Relaxed structures: HfVO4

In HfVO4, every V atom was replaced by Zr, Mo or W. Each began in the structure of HfVO4, and the atoms and the lattice relaxed within its symmetry.

HfMoO4 (Cmmm), spin-polarized, relaxed in PBEsol (VASP):
{"group": "Cmmm", "cell": {"a": 6.668, "b": 6.677, "c": 3.192}, "sites": [["Hf", "2a", 0, 0, 0], ["Mo", "2c", 0, 0.5, 0.5], ["O", "4h", 0.198, 0, 0.5], ["O", "4i", 0, 0.312, 0]]}

HfWO4 (Cmmm), held on the lattice of HfVO4, relaxed in PBEsol (VASP):
{"group": "Cmmm", "cell": {"a": 6.527, "b": 6.59, "c": 3.08}, "sites": [["Hf", "2a", 0, 0, 0], ["O", "4h", 0.2015, 0, 0.5], ["O", "4i", 0, 0.3049, 0], ["W", "2c", 0, 0.5, 0.5]]}
